Relaxed structures: WSiO4

In WSiO4, one W atom in 4 was replaced by Al, Ga or Sb. All runs used one cell of 24 atoms, in which the atoms and the lattice relaxed.

Al substituting for W in WSiO4 (I-4m2), 1 in 4, spin-polarized, relaxed in PBE:
24
Lattice="4.2357 -6.2594 -4.2262 4.2337 6.2578 4.2267 4.2362 -6.2671 4.2388" pbc="T T T"
O 5.38 -2.373 -1.345
W 6.363 -9.395 0.007
W 6.354 -3.134 0.002
O 4.996 -3.891 0.963
O 3.18 0.928 1.03
O 1.067 -0.926 1.065
O 7.77 -8.964 1.159
O 9.167 -6.659 1.195
O 7.33 -2.407 1.364
Si 4.241 1.515 2.039
Si 8.397 -7.791 2.117
Si 8.535 -1.523 2.127
Si 4.224 -4.743 2.183
O 3.277 -3.568 2.824
O 5.149 0.382 2.822
O 7.75 -0.397 3.042
O 9.187 -2.68 3.09
O 7.378 -7.206 3.169
O 5.281 -5.338 3.192
O 3.475 2.394 3.244
Al 6.345 -6.269 4.233
W 6.339 -0.006 4.232
O 9.449 -3.599 5.635
O 7.528 0.389 5.64

Sb substituting for W in WSiO4 (I-4m2), 1 in 4, spin-polarized, relaxed in PBE:
{"group": "I-42m", "cell": {"a": 8.777, "c": 12.679}, "sites": [["O", "8i", 0.137, 0.137, 0.5556], ["O", "8i", 0.1495, 0.1495, 0.083], ["O", "16j", 0.1144, 0.3246, 0.7203], ["Sb", "2a", 0, 0, 0], ["Si", "8i", 0.2388, 0.2388, 0.6435], ["W", "2b", 0, 0, 0.5], ["W", "4d", 0, 0.5, 0.25]]}
